Relaxed structures from a DFT study of P on Zr's site in PbZrO3 (Pbam)

They can include metastable forms and reference structures, such as a clean host or a free molecule. Learned potentials proposed many of the starting structures, and made any amorphous part.

A periodic cell (48 O, 1 P, 16 Pb and 15 Zr atoms, charge -1), relaxed in r2SCAN:
80
Lattice="-5.9157 0 8.2202 5.9157 0 8.2202 0 11.8259 0" pbc="T T T"
O -0.151 8.971 1.829
O 0.153 2.45 1.893
Zr -1.445 7.422 2.096
P 1.343 4.97 2.439
O -0.064 11.696 2.485
O 0.15 6.077 2.556
Pb 1.147 1.588 3.745
O 1.489 4.443 4
O -1.449 1.704 4.087
Pb -1.82 4.411 4.055
O -1.657 7.794 4.121
O 1.374 9.977 4.132
Pb -1.216 10.437 4.141
Pb 1.744 7.517 4.335
O -2.877 5.858 5.607
O 0.009 11.805 5.847
O 2.957 5.929 5.99
O 3.068 11.741 5.998
Zr -1.527 1.471 6.126
Zr 4.403 1.475 6.14
O 0.032 5.97 6.053
O -2.867 11.709 6.054
Zr 1.415 4.461 6.154
Zr -1.45 7.356 6.17
Zr -4.374 10.367 6.199
Zr 1.537 10.427 6.155
O 0.135 2.861 6.348
O -2.852 3.009 6.357
O 3.077 3.048 6.36
O -3.253 8.612 6.357
O 2.756 8.731 6.427
O -0.189 8.976 6.422
O -3.997 4.98 7.955
Pb 1.218 1.561 8.126
O 4.699 1.049 8.18
O -1.166 1.119 8.211
Pb 4.157 4.359 8.17
O 1.722 4.711 8.195
O -1.838 7.029 8.223
O 4.272 7.059 8.248
Pb -4.24 7.322 8.227
Pb 1.783 7.431 8.155
Pb -1.183 10.28 8.161
Pb 4.688 10.277 8.232
O -4.744 10.672 8.227
O 1.175 10.654 8.23
Pb -4.709 1.654 8.288
Pb -1.859 4.372 8.272
O 3.128 3.049 9.954
O 2.817 8.709 10.011
O -0.127 8.842 9.985
O 0.324 2.675 10.068
O -3.082 8.767 10.059
Zr -1.498 1.375 10.246
Zr 4.31 1.416 10.225
O -2.496 3.118 10.181
Zr 1.4 4.424 10.237
Zr -1.474 7.404 10.279
Zr -4.394 10.317 10.277
Zr 1.508 10.285 10.29
O -3.092 0.107 10.438
O -0.223 5.705 10.423
O 2.925 11.713 10.436
O 3.006 5.841 10.575
O -3.244 5.959 10.655
O -0.026 11.716 10.667
Pb -1.737 4.297 12.054
Pb 1.212 1.426 12.214
O -1.23 1.835 12.324
O 1.629 4.031 12.257
O -1.66 7.674 12.33
O 1.339 9.945 12.346
Pb 1.786 7.399 12.427
Pb -1.168 10.324 12.491
O 0.053 0.019 13.987
O 0.121 6.024 14.167
Zr 1.427 4.422 14.332
Zr -1.406 7.328 14.385
O -0.269 9.071 14.544
O 0.076 2.916 14.732

A periodic cell (48 O, 1 P, 16 Pb and 15 Zr atoms, charge +1), relaxed in HSE06:
80
Lattice="-5.9157 0 8.2202 5.9157 0 8.2202 0 11.8259 0" pbc="T T T"
O 0.568 3.506 1.807
O -0.027 5.923 1.813
O -0.242 9.062 1.925
O 0.169 0.235 2.24
Pb -1.746 4.395 3.858
Pb 1.215 1.499 4.104
O -1.218 1.863 4.128
Pb 1.759 7.591 4.128
O -1.57 7.692 4.11
O 1.275 10.058 4.105
Pb -1.145 10.117 4.215
O 1.597 3.86 4.369
O 0.147 0.156 5.902
O -2.904 5.865 5.877
Zr -4.337 10.44 6.128
O 3.096 11.74 6.098
O -2.827 11.759 6.099
Zr -1.501 1.486 6.176
Zr 4.424 1.498 6.216
Zr 1.393 4.438 6.221
O 2.906 5.912 6.162
O 0.076 6.015 6.198
Zr -1.437 7.312 6.19
O -3.196 8.694 6.233
O 2.685 8.705 6.18
Zr 1.558 10.436 6.178
O -0.281 9.096 6.251
O 3.032 2.939 6.541
O -2.875 2.999 6.599
O -0.008 2.959 6.701
Pb 1.803 7.349 7.954
Pb 4.751 10.096 8.102
Pb -1.205 10.322 8.131
O -1.131 0.99 8.23
Pb 1.225 1.573 8.193
Pb 4.083 4.235 8.212
Pb -1.687 4.282 8.203
O -4.424 4.896 8.226
O -1.835 7.246 8.237
O 4.196 7.407 8.159
Pb -4.197 7.696 8.161
O -4.666 10.36 8.196
O 1.172 10.533 8.219
O 4.766 1.463 8.312
Pb -4.651 1.795 8.326
O 1.752 4.623 8.331
P -4.804 4.912 9.739
O -2.555 2.947 9.926
O 0.304 2.737 10.145
O 2.786 8.737 10.142
O -0.171 8.961 10.15
O 3.291 3.117 10.199
Zr 4.375 7.45 10.226
Zr -1.392 7.469 10.239
O -3.235 8.646 10.192
Zr -1.476 1.315 10.259
Zr 4.32 1.327 10.318
Zr 1.355 4.51 10.31
O -0.167 5.827 10.332
Zr 1.523 10.316 10.279
Zr -4.402 10.396 10.275
O -3.555 5.5 10.43
O -2.875 11.699 10.397
O 2.941 11.802 10.392
O 2.978 5.902 10.578
O 0.067 11.776 10.713
Pb -2.186 4.198 11.925
Pb 1.108 1.556 12.248
O 1.71 4.092 12.337
O -1.812 7.454 12.259
O 1.379 10.003 12.341
O -1.342 1.767 12.357
Pb 1.822 7.486 12.462
Pb -1.127 10.395 12.475
O 0.029 11.813 14.102
O 0.097 5.978 14.156
Zr 1.435 4.47 14.299
Zr -1.42 7.258 14.294
O -0.252 8.996 14.442
O 0.186 2.867 14.605

A periodic cell (48 O, 1 P, 16 Pb and 15 Zr atoms, net moment 1 μB), relaxed in HSE06:
80
Lattice="-5.9157 0 8.2202 5.9157 0 8.2202 0 11.8259 0" pbc="T T T"
O -0.008 5.947 1.822
O 0.555 3.527 1.866
O -0.248 9.067 2.022
O 0.197 0.243 2.178
Pb -1.753 4.354 3.826
Pb 1.283 1.557 4.094
O -1.146 1.859 4.108
O -1.627 7.67 4.114
Pb 1.729 7.652 4.062
O 1.337 10.107 4.096
Pb -1.147 10.082 4.167
O 1.627 3.907 4.375
O 0.179 0.179 5.928
O -2.875 5.837 5.965
Zr -1.517 1.47 6.131
Zr -4.341 10.436 6.13
Zr 4.428 1.506 6.181
Zr 1.398 4.442 6.239
O 0.112 6.05 6.236
Zr -1.443 7.316 6.202
O -3.217 8.665 6.236
O 2.675 8.696 6.184
O -0.283 9.096 6.193
Zr 1.545 10.449 6.186
O 3.147 11.685 6.215
O 2.937 5.907 6.29
O -2.728 11.628 6.296
O 3.016 2.933 6.55
O -2.889 2.967 6.604
O -0.031 2.971 6.645
Pb 1.778 7.343 7.903
Pb 4.696 10.047 8.108
Pb -1.293 10.435 8.091
O -1.115 1.012 8.225
Pb 1.194 1.587 8.176
Pb -1.673 4.241 8.194
Pb 4.07 4.184 8.218
O -4.461 4.859 8.235
O 4.278 7.54 8.153
Pb -4.191 7.694 8.166
O -4.686 10.253 8.192
O 1.153 10.481 8.216
O 4.761 1.547 8.324
O 1.716 4.557 8.336
O -1.808 7.299 8.25
Pb -4.648 1.838 8.361
P -4.804 4.916 9.752
O -2.591 2.917 9.889
O 0.229 2.793 10.08
O 3.262 3.086 10.229
Zr 4.359 7.435 10.22
O -3.254 8.623 10.217
O 2.774 8.717 10.159
O -2.824 11.652 10.242
O 3.014 11.712 10.223
Zr -1.435 1.33 10.303
Zr 4.319 1.306 10.312
Zr 1.335 4.505 10.307
O -0.163 5.842 10.345
Zr -1.387 7.477 10.254
O -0.155 8.945 10.295
Zr 1.511 10.319 10.256
Zr -4.404 10.425 10.26
O -3.54 5.497 10.413
O 3.006 5.875 10.493
O 0.096 11.778 10.725
Pb -2.176 4.163 11.901
O 1.75 4.126 12.339
O -1.862 7.403 12.265
O 1.491 10.025 12.345
Pb 1.267 1.587 12.364
O -1.781 1.677 12.356
Pb 1.806 7.581 12.432
Pb -1.143 10.426 12.472
O 0.071 0.02 14.088
O 0.098 5.997 14.161
Zr 1.439 4.501 14.306
Zr -1.423 7.272 14.28
O -0.26 9.022 14.342
O 0.166 2.895 14.573

A periodic cell (48 O, 1 P, 16 Pb and 15 Zr atoms, charge -1), relaxed in HSE06:
80
Lattice="-5.9157 0 8.2202 5.9157 0 8.2202 0 11.8259 0" pbc="T T T"
O 0.067 3.149 1.605
P 0.94 4.483 1.623
O -0.1 8.916 1.847
O -0.093 5.677 1.903
O 0.153 0.233 2.272
Pb -1.728 4.37 4.022
Pb 1.172 1.448 4.105
O -1.248 1.86 4.133
O -1.531 7.672 4.105
O 1.32 10.073 4.1
Pb 1.85 7.511 4.232
Pb -1.112 10.121 4.26
O 1.146 3.864 4.386
O 0.163 0.165 5.838
O 2.906 5.931 5.866
O -2.907 5.859 5.971
O -2.878 11.765 6.043
Zr 4.367 1.515 6.142
O 3.098 11.719 6.051
Zr -1.512 1.419 6.198
Zr 1.406 4.461 6.222
O 0.081 6.023 6.17
Zr -1.424 7.341 6.216
O -3.132 8.724 6.245
O -0.239 9.107 6.211
Zr -4.349 10.339 6.17
Zr 1.575 10.402 6.198
O 2.715 8.699 6.287
O 2.959 2.941 6.498
O -2.854 2.994 6.527
O -0.045 2.995 6.793
Pb -1.643 4.195 8.129
Pb 1.766 7.398 8.14
Pb 4.768 10.271 8.149
O -1.116 0.938 8.203
O 4.686 1.223 8.221
Pb -4.678 1.575 8.214
Pb 4.076 4.305 8.19
O 4.134 7.146 8.188
O -1.59 7.407 8.245
O 1.261 10.514 8.224
O -4.73 10.613 8.206
Pb 1.185 1.554 8.256
O -4.563 4.681 8.311
O 1.773 4.82 8.323
Pb -1.236 10.192 8.286
Pb -4.025 7.449 8.528
O -2.702 2.785 9.649
O 0.157 2.888 9.97
O -3.011 8.973 9.994
O 3.156 3.095 10.117
O 2.848 8.704 10.114
Zr 4.444 7.38 10.243
O -0.149 9.123 10.166
Zr -1.459 1.349 10.267
Zr 4.359 1.416 10.267
Zr 1.4 4.466 10.336
Zr -1.301 7.433 10.33
Zr 1.592 10.344 10.292
Zr -4.367 10.412 10.279
O -3.047 6.399 10.405
O -2.865 11.756 10.418
O 3.039 11.802 10.417
O 0.069 5.983 10.466
O 0.19 0.065 10.605
O 3.007 5.898 10.666
Pb -2.795 4.336 11.464
O -1.312 1.735 12.31
O 1.379 10.019 12.344
Pb 1.105 1.43 12.393
O 1.676 4.113 12.377
Pb 1.864 7.391 12.443
O -1.646 7.804 12.358
Pb -1.118 10.316 12.418
O 0.08 0.043 14.066
O 0.097 5.989 14.197
Zr 1.387 4.447 14.351
Zr -1.4 7.291 14.357
O -0.256 9.052 14.543
O 0.135 2.85 14.587

A periodic cell (48 O, 1 P, 16 Pb and 15 Zr atoms, net moment 1 μB), relaxed in HSE06:
80
Lattice="-5.9157 0 8.2202 5.9157 0 8.2202 0 11.8259 0" pbc="T T T"
O -0.026 5.938 1.815
O 0.581 3.518 1.879
O -0.28 9.07 2.007
O 0.188 0.234 2.245
Pb -1.754 4.306 3.824
Pb 1.503 1.652 4.025
Pb 1.708 7.625 4.036
O -1.479 1.804 4.139
O -1.62 7.615 4.108
O 1.293 10.093 4.087
Pb -1.121 10.097 4.194
O 1.633 3.975 4.35
O 3.003 0.009 6.038
O -2.928 5.857 5.966
Zr -1.482 1.495 6.147
O -0.133 11.695 6.069
Zr 4.443 1.492 6.239
Zr 1.408 4.434 6.232
Zr -1.43 7.311 6.186
O -3.164 8.725 6.218
O 2.706 8.737 6.17
O -0.172 8.946 6.186
Zr -4.359 10.454 6.15
Zr 1.544 10.462 6.152
O -2.937 0.015 6.288
O 2.886 5.938 6.343
O 0.073 5.985 6.263
O 3.072 2.974 6.45
O -2.89 2.995 6.638
O -0.027 2.957 6.653
Pb 1.729 7.441 7.841
Pb -1.22 10.514 7.997
Pb -1.659 4.314 8.133
Pb -4.177 7.683 8.136
Pb 4.707 9.996 8.082
Pb 4.074 4.187 8.221
O -4.473 4.856 8.235
O -1.827 7.284 8.244
O 4.247 7.566 8.163
O -4.712 10.232 8.201
O 1.239 10.428 8.212
O -1.109 1.062 8.283
O 4.749 1.527 8.309
Pb 1.191 1.682 8.288
Pb -4.561 1.844 8.263
O 1.695 4.394 8.343
P -4.809 4.916 9.752
O -2.483 3.018 9.854
O 0.321 2.727 10.231
O 3.314 3.096 10.207
Zr 4.346 7.433 10.223
Zr -1.413 7.486 10.24
O -3.289 8.596 10.233
O 2.745 8.708 10.246
O -2.808 11.58 10.209
Zr -1.535 1.331 10.319
Zr 4.34 1.284 10.319
Zr 1.346 4.54 10.316
O -0.189 5.828 10.328
O -0.176 8.95 10.29
Zr 1.499 10.324 10.251
Zr -4.423 10.418 10.253
O 2.973 11.749 10.322
O -3.55 5.526 10.402
O 2.98 5.862 10.48
O 0.065 11.78 10.689
Pb -2.138 4.238 11.881
Pb 1.149 1.585 12.246
O 1.732 4.1 12.336
O -1.873 7.36 12.263
O -1.245 1.755 12.379
Pb 1.822 7.605 12.425
O 1.395 10.055 12.358
Pb -1.092 10.379 12.434
O 0.028 5.922 14.168
O -0.031 11.759 14.166
Zr 1.435 4.491 14.302
Zr -1.435 7.258 14.282
O -0.236 8.956 14.369
O 0.228 2.838 14.597

A periodic cell (48 O, 1 P, 16 Pb and 15 Zr atoms, charge +1), relaxed in DD-RSH-CAM:
80
Lattice="-5.9157 0 8.2202 5.9157 0 8.2202 0 11.8259 0" pbc="T T T"
O -0.028 5.943 1.747
O 0.536 3.536 1.846
O -0.244 9.05 1.98
O 0.184 0.228 2.203
Pb -1.754 4.335 3.785
Pb 1.182 1.556 4.126
O -1.186 1.826 4.128
O -1.59 7.632 4.115
Pb 1.764 7.659 4.055
O 1.283 10.069 4.094
Pb -1.125 10.048 4.208
O 1.607 3.875 4.395
O 0.101 0.095 5.939
O -2.945 5.9 5.994
O 2.681 8.719 6.149
Zr -4.324 10.463 6.146
O -2.847 11.782 6.148
O 3.085 11.768 6.096
Zr -1.501 1.473 6.189
Zr 4.432 1.505 6.203
Zr 1.403 4.442 6.245
Zr -1.428 7.277 6.193
O -3.18 8.719 6.192
O -0.264 9.056 6.23
Zr 1.577 10.475 6.159
O 2.892 5.937 6.318
O 0.064 5.983 6.262
O 3.061 2.945 6.51
O 0.016 2.93 6.642
O -2.855 3.008 6.578
Pb 1.805 7.417 7.859
Pb -4.146 7.7 8.148
Pb 4.762 10.002 8.086
Pb -1.132 10.321 8.071
O -1.123 1.072 8.238
Pb 1.2 1.69 8.248
Pb -1.735 4.235 8.184
Pb 4.046 4.18 8.237
O -4.449 4.821 8.228
O -1.808 7.352 8.245
O 4.209 7.569 8.158
O -4.652 10.261 8.196
O 1.217 10.446 8.206
O 4.766 1.538 8.319
Pb -4.702 1.836 8.296
O 1.706 4.408 8.353
P -4.833 4.912 9.72
O -2.552 2.924 9.958
O 0.302 2.763 10.219
Zr 4.361 7.442 10.218
Zr -1.371 7.507 10.247
O -3.247 8.625 10.229
O -0.171 8.995 10.183
Zr -1.489 1.273 10.261
Zr 4.337 1.292 10.31
O 3.317 3.076 10.259
Zr 1.329 4.569 10.316
O -0.169 5.867 10.312
O 2.784 8.734 10.256
Zr 1.53 10.326 10.274
Zr -4.41 10.411 10.264
O -3.588 5.472 10.404
O -2.882 11.684 10.352
O 2.969 11.772 10.372
O 3.007 5.859 10.473
O 0.102 11.802 10.658
Pb -2.226 4.19 11.865
Pb 1.085 1.633 12.197
O 1.723 4.147 12.33
O -1.827 7.418 12.263
O -1.325 1.711 12.356
O 1.355 10.045 12.355
Pb 1.843 7.599 12.479
Pb -1.075 10.399 12.518
O 0.048 5.941 14.186
O 0.01 11.775 14.171
Zr 1.428 4.494 14.294
Zr -1.419 7.245 14.28
O -0.254 8.969 14.395
O 0.214 2.846 14.563

A periodic cell (48 O, 1 P, 16 Pb and 15 Zr atoms, net moment 1 μB), relaxed in DD-RSH-CAM:
80
Lattice="-5.9157 0 8.2202 5.9157 0 8.2202 0 11.8259 0" pbc="T T T"
P 1.076 4.908 1.514
O -0.026 5.948 1.758
O 0.525 3.542 1.889
O -0.249 9.042 2.02
O 0.198 0.22 2.154
Pb -1.765 4.32 3.783
Pb 1.757 7.665 4.033
Pb 1.275 1.594 4.114
O -1.103 1.832 4.109
O -1.623 7.616 4.115
O 1.322 10.097 4.085
Pb -1.106 10.033 4.173
O 1.635 3.883 4.399
O 0.093 0.074 5.984
O -2.932 5.876 6.041
Zr -1.518 1.478 6.132
Zr 4.422 1.51 6.167
Zr -1.436 7.288 6.197
O -3.194 8.702 6.198
O 2.675 8.705 6.152
O -0.262 9.045 6.181
Zr -4.326 10.451 6.158
Zr 1.577 10.474 6.163
O 3.113 11.733 6.192
Zr 1.407 4.447 6.251
O 2.898 5.937 6.324
O 0.08 6.004 6.265
O -2.769 11.678 6.298
O 3.053 2.952 6.538
O 0.004 2.934 6.616
O -2.862 2.995 6.581
Pb 1.774 7.419 7.843
Pb -1.206 10.463 8.002
Pb 4.744 10.021 8.102
O -1.128 1.08 8.228
Pb 1.166 1.681 8.236
Pb -1.711 4.201 8.195
Pb 4.048 4.157 8.246
O -4.482 4.79 8.239
O 4.221 7.597 8.16
Pb -4.135 7.691 8.15
O -4.666 10.213 8.198
O 1.224 10.396 8.201
O 4.765 1.585 8.334
Pb -4.703 1.85 8.321
O 1.706 4.436 8.346
O -1.798 7.359 8.251
O -2.583 2.91 9.919
O 0.228 2.814 10.122
Zr 4.349 7.427 10.211
O -3.25 8.614 10.232
Zr 1.525 10.338 10.241
Zr -1.452 1.303 10.307
Zr 4.337 1.282 10.318
O 3.287 3.063 10.267
Zr 1.314 4.547 10.312
O -0.152 5.88 10.319
Zr -1.361 7.514 10.251
O 2.767 8.71 10.282
O -0.139 8.968 10.294
Zr -4.39 10.434 10.257
O -2.838 11.66 10.25
O 3.031 11.701 10.259
O -3.588 5.47 10.399
O 3.014 5.843 10.457
O 0.108 11.786 10.639
Pb -2.204 4.157 11.863
O 1.73 4.149 12.337
O -1.845 7.411 12.265
O -1.739 1.689 12.357
Pb 1.274 1.659 12.362
Pb 1.826 7.651 12.42
O 1.393 10.069 12.361
Pb -1.044 10.407 12.477
O 0.042 5.955 14.197
O 0.051 11.82 14.153
Zr 1.424 4.526 14.304
Zr -1.43 7.264 14.279
O -0.261 8.993 14.368
O 0.206 2.858 14.544

A periodic cell (48 O, 1 P, 16 Pb and 15 Zr atoms, charge -1), relaxed in DD-RSH-CAM:
80
Lattice="-5.9157 0 8.2202 5.9157 0 8.2202 0 11.8259 0" pbc="T T T"
P 0.863 4.494 1.659
O -0.053 5.764 1.838
O -0.054 3.247 1.913
O -0.203 9.016 2.058
O 0.106 0.149 2.358
Pb -1.484 4.155 3.855
Pb 1.859 7.791 4.027
Pb 1.114 1.493 4.141
O -1.589 7.468 4.119
Pb -1.079 10.113 4.055
O 1.326 10.072 4.099
O -1.219 1.859 4.174
O 0.997 3.969 4.404
O 0.117 0.109 5.847
Zr 4.369 1.486 6.128
O -3.13 8.73 6.1
O 2.689 8.692 6.139
O 3.054 11.756 6.055
O -2.937 0.007 6.2
Zr 1.381 4.438 6.238
Zr -1.409 7.368 6.177
O -0.193 9.05 6.167
Zr -4.338 10.403 6.178
Zr 1.558 10.451 6.175
Zr -1.498 1.419 6.257
O 2.998 2.977 6.34
O 2.919 5.921 6.43
O 0.08 6.03 6.408
O -2.92 5.864 6.529
O -2.907 2.961 6.603
O -0.021 2.934 6.668
Pb 1.76 7.389 7.875
Pb -4.623 1.723 7.985
Pb 4.003 4.245 8.119
Pb -1.69 4.322 8.12
Pb 4.794 10.016 8.111
O -1.093 1.094 8.247
O 4.651 1.465 8.234
O 4.273 7.619 8.197
O -1.558 7.769 8.203
Pb -1.144 10.103 8.214
O -4.689 10.368 8.22
O 1.293 10.378 8.206
Pb 1.202 1.789 8.303
O 1.663 4.255 8.349
Pb -3.947 7.335 8.333
O -4.708 4.425 8.356
O -2.672 2.855 9.815
O -2.741 6.11 9.816
Zr 4.373 1.382 10.223
Zr 4.409 7.355 10.227
O -0.148 9.115 10.207
Zr -4.355 10.428 10.234
Zr 1.581 10.377 10.246
Zr -1.485 1.35 10.255
O 0.257 2.776 10.256
O 3.158 3.027 10.342
O 3.022 5.874 10.252
O 0.097 5.991 10.314
Zr -1.284 7.415 10.294
O -3.149 8.787 10.301
Zr 1.445 4.531 10.375
O 2.831 8.738 10.402
O -2.862 11.719 10.367
O 3.033 11.794 10.383
O 0.153 0 10.644
Pb -2.867 4.436 11.407
Pb 1.089 1.618 12.207
O -1.294 1.609 12.325
O -1.699 7.51 12.319
Pb 1.85 7.718 12.343
O 1.687 4.293 12.41
O 1.348 10.055 12.353
Pb -1.045 10.423 12.374
O 0.041 11.815 14.186
Zr 1.412 4.499 14.348
Zr -1.382 7.298 14.332
O 0.037 5.94 14.37
O -0.226 9.003 14.427
O 0.192 2.824 14.498

A periodic cell (48 O, 1 P, 16 Pb and 15 Zr atoms, net moment 1 μB), relaxed in DD-RSH-CAM:
80
Lattice="-5.9157 0 8.2202 5.9157 0 8.2202 0 11.8259 0" pbc="T T T"
P 1.064 4.886 1.52
O -0.05 5.92 1.755
O 0.545 3.52 1.935
O -0.261 9.031 2.03
O 0.172 0.199 2.196
Pb -1.754 4.253 3.786
Pb 1.477 1.732 4.023
Pb 1.741 7.647 4.016
O -1.473 1.782 4.126
O -1.636 7.587 4.114
O 1.289 10.102 4.087
Pb -1.107 10.037 4.184
O 1.606 4.014 4.388
O 3.009 0.009 6.049
Zr -1.475 1.495 6.14
O -2.959 5.878 6.067
O 2.69 8.733 6.147
Zr 1.565 10.476 6.138
O -0.109 11.697 6.122
Zr 4.441 1.493 6.219
Zr -1.433 7.291 6.192
O -3.17 8.732 6.196
O -0.204 8.956 6.162
Zr -4.337 10.474 6.169
O -2.907 0.001 6.3
Zr 1.406 4.458 6.262
O 0.064 5.988 6.299
O 3.073 2.966 6.434
O 2.874 5.957 6.382
O -2.88 2.994 6.61
O -0.029 2.957 6.644
Pb 1.739 7.494 7.834
Pb -1.172 10.513 7.943
Pb -1.698 4.275 8.124
Pb -4.121 7.688 8.145
Pb 4.744 9.987 8.075
Pb -4.615 1.866 8.22
Pb 4.056 4.145 8.236
O -4.524 4.746 8.24
O 4.222 7.608 8.168
O -4.68 10.175 8.207
O 1.268 10.344 8.199
O -1.11 1.098 8.279
O 4.747 1.583 8.308
Pb 1.175 1.727 8.298
O -1.796 7.362 8.252
O 1.687 4.321 8.358
O -2.477 2.992 9.865
O 3.326 3.074 10.226
Zr 4.337 7.423 10.221
Zr -1.379 7.523 10.246
Zr 1.51 10.336 10.238
O -2.839 11.611 10.238
Zr -1.529 1.304 10.303
Zr 4.346 1.255 10.311
O 0.331 2.751 10.256
Zr 1.335 4.578 10.317
O -0.181 5.861 10.313
O -3.263 8.603 10.255
O 2.762 8.72 10.313
O -0.139 8.956 10.341
Zr -4.417 10.423 10.259
O 2.979 11.74 10.294
O -3.599 5.492 10.37
O 2.985 5.852 10.425
O 0.087 11.786 10.619
Pb -2.194 4.229 11.834
Pb 1.14 1.633 12.209
O 1.731 4.143 12.327
O -1.859 7.366 12.268
O -1.212 1.681 12.374
Pb 1.828 7.674 12.427
O 1.373 10.097 12.374
Pb -1.041 10.381 12.462
O 0.003 5.912 14.197
O -0.025 11.743 14.247
Zr 1.423 4.514 14.292
Zr -1.441 7.249 14.286
O -0.253 8.947 14.361
O 0.24 2.828 14.55

A periodic cell (48 O, 16 Pb and 16 Zr atoms), relaxed in DD-RSH-CAM:
80
Lattice="-5.9157 0 8.2202 5.9157 0 8.2202 0 11.8259 0" pbc="T T T"
O 0.232 2.795 2.085
Zr 1.426 4.535 2.081
O -0.007 5.92 2.1
Zr -1.441 7.311 2.081
O -0.24 9.039 2.09
O -0.011 0.006 2.441
Pb 1.105 1.559 3.97
Pb -1.826 4.121 4.039
Pb 1.811 7.724 4.029
Pb -1.107 10.307 3.965
O -1.303 1.765 4.149
O 1.701 4.345 4.153
O -1.709 7.454 4.155
O 1.293 10.075 4.151
O -0.01 0 5.976
O 2.957 0.004 6.149
O -2.968 0.013 6.155
Zr -1.527 1.396 6.189
Zr 4.381 1.405 6.184
Zr 1.4 4.472 6.155
Zr -1.4 7.357 6.157
O -3.186 8.723 6.245
O 2.728 8.726 6.247
Zr -4.383 10.442 6.199
Zr 1.517 10.446 6.188
O 0.182 2.856 6.316
O -2.735 3.117 6.251
O 3.171 3.108 6.262
O -0.001 5.914 6.295
O -0.176 8.959 6.337
O -2.962 5.919 6.515
O 2.948 5.92 6.512
Pb 4.06 4.359 8.04
Pb -4.065 7.453 8.032
Pb 1.831 7.476 8.026
Pb -1.845 4.359 8.052
Pb -4.772 1.831 8.215
Pb 1.15 1.831 8.197
Pb -1.147 10.004 8.213
Pb 4.755 10.009 8.199
O -1.227 1.481 8.259
O 4.681 1.482 8.256
O -4.259 4.221 8.27
O 1.651 4.21 8.27
O -1.677 7.618 8.274
O 4.248 7.634 8.267
O -4.696 10.361 8.258
O 1.234 10.36 8.261
O -2.957 5.91 10.244
O 2.945 5.929 10.221
Zr -1.554 1.426 10.269
Zr 4.354 1.439 10.268
O 0.224 2.804 10.317
Zr 1.424 4.532 10.299
O -0.017 5.91 10.33
Zr -1.434 7.32 10.309
O -0.221 9.025 10.297
Zr -4.367 10.394 10.271
Zr 1.54 10.395 10.274
O -2.984 0.02 10.401
O 2.951 0.007 10.427
O -2.753 3.067 10.365
O 3.152 3.067 10.382
O -3.16 8.774 10.389
O 2.762 8.78 10.397
O -0.004 0.006 10.668
Pb 1.093 1.546 12.194
Pb -1.817 4.126 12.21
Pb 1.818 7.715 12.254
Pb -1.082 10.294 12.279
O -1.315 1.764 12.368
O 1.708 4.367 12.373
O -1.715 7.468 12.38
O 1.291 10.073 12.378
O -0.017 11.817 14.169
Zr 1.399 4.473 14.379
Zr -1.409 7.352 14.38
O 0.182 2.862 14.536
O 0.001 5.921 14.511
O -0.202 8.979 14.514

A periodic cell (48 O, 1 P, 16 Pb and 15 Zr atoms, charge -1), relaxed in r2SCAN:
80
Lattice="-5.9157 0 8.2202 5.9157 0 8.2202 0 11.8259 0" pbc="T T T"
P 0.909 4.482 1.68
O -0.037 3.212 1.82
O -0.025 5.757 1.938
O -0.215 9.054 2.008
O 0.12 0.153 2.417
Pb -1.484 4.238 3.906
Pb 1.193 1.459 4.13
O -1.586 7.506 4.118
Pb 1.807 7.729 4.056
O 1.334 10.03 4.096
Pb -1.114 10.213 4.061
O -1.254 1.892 4.168
O 0.948 3.962 4.364
O 0.13 0.118 5.78
O 3.088 11.728 6.009
Zr 4.396 1.497 6.134
Zr -1.482 1.443 6.23
Zr 1.4 4.429 6.218
Zr -1.407 7.387 6.184
O -3.161 8.7 6.174
O 2.68 8.674 6.185
O -0.216 9.108 6.188
Zr -4.36 10.374 6.157
Zr 1.556 10.422 6.181
O -2.925 11.822 6.166
O 2.944 5.895 6.334
O 2.97 2.951 6.386
O 0.108 6.044 6.356
O -2.898 5.845 6.476
O -2.897 2.953 6.611
O -0.017 2.938 6.705
Pb 1.735 7.31 7.97
Pb -4.55 1.649 8.051
Pb 4.034 4.327 8.136
Pb -1.638 4.373 8.136
Pb 4.723 10.12 8.131
O -1.06 0.979 8.231
O 4.677 1.28 8.231
O 4.27 7.517 8.193
O -1.546 7.724 8.214
Pb -1.213 10.174 8.219
O -4.738 10.511 8.208
O 1.268 10.504 8.217
Pb 1.256 1.712 8.291
O 1.655 4.444 8.332
Pb -4.007 7.303 8.312
O -4.691 4.532 8.356
O -2.71 2.822 9.705
O -2.759 6.055 9.848
Zr -1.458 1.364 10.249
Zr 4.386 1.42 10.233
O 0.218 2.797 10.182
Zr 4.442 7.363 10.233
O -3.174 8.753 10.247
O -0.18 9.149 10.191
Zr -4.363 10.409 10.233
O 3.121 3.025 10.251
O 3.049 5.854 10.332
Zr -1.311 7.428 10.29
O 2.805 8.701 10.316
Zr 1.579 10.361 10.264
Zr 1.437 4.501 10.379
O 0.114 6.021 10.382
O -2.833 11.701 10.408
O 3.049 11.787 10.46
O 0.162 0.022 10.707
Pb -2.828 4.363 11.428
Pb 1.152 1.572 12.274
O -1.341 1.715 12.311
O -1.734 7.547 12.316
Pb 1.835 7.624 12.329
O 1.373 9.991 12.343
O 1.704 4.236 12.422
Pb -1.13 10.422 12.359
O 0.063 0.023 14.056
O 0.079 5.975 14.32
Zr -1.389 7.317 14.33
Zr 1.425 4.471 14.377
O -0.247 9.052 14.465
O 0.172 2.825 14.564
